Relaxed structures: Fe5Co3

Films of Fe5Co3 with (100) faces were cut to different thicknesses. Each has the bulk's composition, and bare surfaces. Indices refer to the conventional cell of the ordered crystal (I4/mmm). On the cubic axes of the simpler crystal in which Fe and Co aren't told apart, (100) is of the type {110}. The in-plane lattice was held at the bulk's, and all atoms relaxed.

The (100) surface of Fe5Co3 (I4/mmm), 4.0 Å film, spin-polarized, relaxed in r2SCAN:
16
Lattice="11.3653 0 0 0 4.0043 0 0 0 14.9819" pbc="T T F"
Fe 5.683 2.002 6.303
Fe 4.194 0 6.469
Fe 7.171 0 6.469
Fe 1.377 0 6.567
Fe 9.989 0 6.567
Co 2.813 2.002 6.565
Co 8.552 2.002 6.565
Co 0 2.002 6.699
Co 5.683 0 8.282
Co 2.87 0 8.416
Co 8.496 0 8.416
Fe 4.306 2.002 8.415
Fe 7.059 2.002 8.415
Fe 1.489 2.002 8.512
Fe 9.876 2.002 8.512
Fe 0 0 8.679

The (100) surface of Fe5Co3 (I4/mmm), 4.0 Å film, spin-polarized, relaxed in PBEsol:
16
Lattice="11.2258 0 0 0 3.9637 0 0 0 14.9819" pbc="T T F"
Fe 1.376 0 6.548
Fe 4.175 0 6.479
Fe 7.051 0 6.479
Fe 9.85 0 6.548
Fe 5.613 1.982 6.463
Co 2.795 1.982 6.605
Co 8.431 1.982 6.605
Co 0 1.982 6.678
Co 5.613 0 8.303
Co 2.818 0 8.377
Co 8.408 0 8.377
Fe 4.237 1.982 8.434
Fe 6.989 1.982 8.434
Fe 0 0 8.519
Fe 1.438 1.982 8.503
Fe 9.788 1.982 8.503

The (100) surface of Fe5Co3 (I4/mmm), 5.9 Å film, spin-polarized, relaxed in r2SCAN:
24
Lattice="11.3653 0 0 0 4.0043 0 0 0 16.9637" pbc="T T F"
Fe 5.683 2.002 6.36
Fe 1.422 0 6.474
Fe 4.23 0 6.513
Fe 7.135 0 6.513
Fe 9.944 0 6.474
Co 0 2.002 6.548
Co 2.853 2.002 6.549
Co 8.513 2.002 6.549
Fe 0 0 8.482
Co 2.837 0 8.482
Co 5.683 0 8.482
Co 8.528 0 8.482
Fe 1.424 2.002 8.482
Fe 4.262 2.002 8.482
Fe 7.103 2.002 8.482
Fe 9.941 2.002 8.482
Co 0 2.002 10.416
Co 2.853 2.002 10.415
Co 8.513 2.002 10.415
Fe 1.422 0 10.49
Fe 4.23 0 10.451
Fe 7.135 0 10.451
Fe 9.944 0 10.49
Fe 5.683 2.002 10.603

The (100) surface of Fe5Co3 (I4/mmm), 5.9 Å film, spin-polarized, relaxed in PBEsol:
24
Lattice="11.2258 0 0 0 3.9637 0 0 0 16.9637" pbc="T T F"
Fe 1.4 0 6.49
Fe 4.18 0 6.527
Fe 7.046 0 6.527
Fe 9.825 0 6.49
Fe 5.613 1.982 6.491
Co 0 1.982 6.587
Co 2.811 1.982 6.596
Co 8.414 1.982 6.596
Fe 0 0 8.482
Co 2.797 0 8.482
Co 5.613 0 8.482
Co 8.428 0 8.482
Fe 1.403 1.982 8.482
Fe 4.223 1.982 8.482
Fe 7.002 1.982 8.482
Fe 9.823 1.982 8.482
Fe 4.18 0 10.437
Fe 7.046 0 10.437
Co 0 1.982 10.377
Co 2.811 1.982 10.367
Co 8.414 1.982 10.367
Fe 1.4 0 10.473
Fe 9.825 0 10.473
Fe 5.613 1.982 10.473

The (100) surface of Fe5Co3 (I4/mmm), 7.9 Å film, spin-polarized, relaxed in r2SCAN:
32
Lattice="11.3653 0 0 0 4.0043 0 0 0 18.9456" pbc="T T F"
Fe 5.683 2.002 6.334
Fe 1.415 0 6.47
Fe 4.224 0 6.487
Fe 7.142 0 6.487
Fe 9.951 0 6.47
Co 2.831 2.002 6.544
Co 8.534 2.002 6.544
Co 0 2.002 6.553
Co 5.683 0 8.435
Fe 4.259 2.002 8.444
Fe 7.106 2.002 8.444
Fe 0 0 8.481
Co 2.836 0 8.472
Co 8.53 0 8.472
Fe 1.423 2.002 8.476
Fe 9.942 2.002 8.476
Fe 1.424 0 10.502
Fe 4.26 0 10.469
Fe 7.106 0 10.469
Fe 9.942 0 10.502
Co 0 2.002 10.511
Co 2.847 2.002 10.474
Fe 5.683 2.002 10.464
Co 8.518 2.002 10.474
Co 2.851 0 12.402
Co 5.683 0 12.392
Co 8.514 0 12.402
Fe 1.459 2.002 12.459
Fe 4.268 2.002 12.476
Fe 7.097 2.002 12.476
Fe 9.906 2.002 12.459
Fe 0 0 12.612

The (100) surface of Fe5Co3 (I4/mmm), 7.9 Å film, spin-polarized, relaxed in PBEsol:
32
Lattice="11.2258 0 0 0 3.9637 0 0 0 18.9456" pbc="T T F"
Fe 1.395 0 6.497
Fe 4.179 0 6.515
Fe 7.047 0 6.515
Fe 9.831 0 6.497
Fe 5.613 1.982 6.489
Co 0 1.982 6.602
Co 2.798 1.982 6.603
Co 8.427 1.982 6.603
Fe 0 0 8.481
Co 2.8 0 8.481
Co 5.613 0 8.452
Co 8.425 0 8.481
Fe 1.403 1.982 8.488
Fe 4.215 1.982 8.464
Fe 7.011 1.982 8.464
Fe 9.823 1.982 8.488
Fe 1.398 0 10.481
Fe 4.21 0 10.457
Fe 7.016 0 10.457
Fe 9.828 0 10.481
Co 0 1.982 10.494
Co 2.812 1.982 10.465
Fe 5.613 1.982 10.465
Co 8.413 1.982 10.465
Co 2.814 0 12.342
Co 5.613 0 12.344
Co 8.411 0 12.342
Fe 1.434 1.982 12.43
Fe 4.218 1.982 12.449
Fe 7.008 1.982 12.449
Fe 9.792 1.982 12.43
Fe 0 0 12.456

The (100) surface of Fe5Co3 (I4/mmm), 9.9 Å film, spin-polarized, relaxed in r2SCAN:
40
Lattice="11.3653 0 0 0 4.0043 0 0 0 20.9275" pbc="T T F"
Fe 5.683 2.002 6.316
Fe 1.418 0 6.449
Fe 9.947 0 6.449
Fe 4.225 0 6.482
Fe 7.14 0 6.482
Co 0 2.002 6.527
Co 2.838 2.002 6.524
Co 8.527 2.002 6.524
Fe 0 0 8.449
Co 5.683 0 8.436
Fe 4.262 2.002 8.443
Fe 7.104 2.002 8.443
Co 2.843 0 8.462
Co 8.522 0 8.462
Fe 1.426 2.002 8.454
Fe 9.939 2.002 8.454
Fe 1.426 0 10.464
Fe 4.258 0 10.464
Fe 7.107 0 10.464
Fe 9.939 0 10.464
Co 0 2.002 10.464
Co 2.847 2.002 10.464
Fe 5.683 2.002 10.464
Co 8.518 2.002 10.464
Fe 0 0 12.479
Co 2.843 0 12.466
Co 5.683 0 12.491
Co 8.522 0 12.466
Fe 1.426 2.002 12.473
Fe 4.262 2.002 12.484
Fe 7.104 2.002 12.484
Fe 9.939 2.002 12.473
Fe 4.225 0 14.446
Fe 7.14 0 14.446
Co 0 2.002 14.4
Co 2.838 2.002 14.403
Co 8.527 2.002 14.403
Fe 1.418 0 14.479
Fe 9.947 0 14.479
Fe 5.683 2.002 14.612

The (100) surface of Fe5Co3 (I4/mmm), 9.9 Å film, spin-polarized, relaxed in PBEsol:
40
Lattice="11.2258 0 0 0 3.9637 0 0 0 20.9275" pbc="T T F"
Fe 1.402 0 6.495
Fe 4.186 0 6.523
Fe 7.04 0 6.523
Fe 9.824 0 6.495
Fe 5.613 1.982 6.51
Co 0 1.982 6.602
Co 2.805 1.982 6.605
Co 8.421 1.982 6.605
Fe 0 0 8.479
Co 2.807 0 8.485
Co 5.613 0 8.468
Co 8.419 0 8.485
Fe 1.406 1.982 8.482
Fe 4.218 1.982 8.474
Fe 7.008 1.982 8.474
Fe 9.82 1.982 8.482
Fe 1.402 0 10.464
Fe 4.209 0 10.464
Fe 7.017 0 10.464
Fe 9.824 0 10.464
Co 0 1.982 10.464
Co 2.809 1.982 10.464
Fe 5.613 1.982 10.464
Co 8.417 1.982 10.464
Fe 0 0 12.449
Co 2.807 0 12.442
Co 8.419 0 12.442
Fe 1.406 1.982 12.445
Fe 9.82 1.982 12.445
Co 5.613 0 12.46
Fe 4.218 1.982 12.454
Fe 7.008 1.982 12.454
Co 0 1.982 14.325
Co 2.805 1.982 14.322
Co 8.421 1.982 14.322
Fe 1.402 0 14.432
Fe 4.186 0 14.405
Fe 7.04 0 14.405
Fe 9.824 0 14.432
Fe 5.613 1.982 14.418
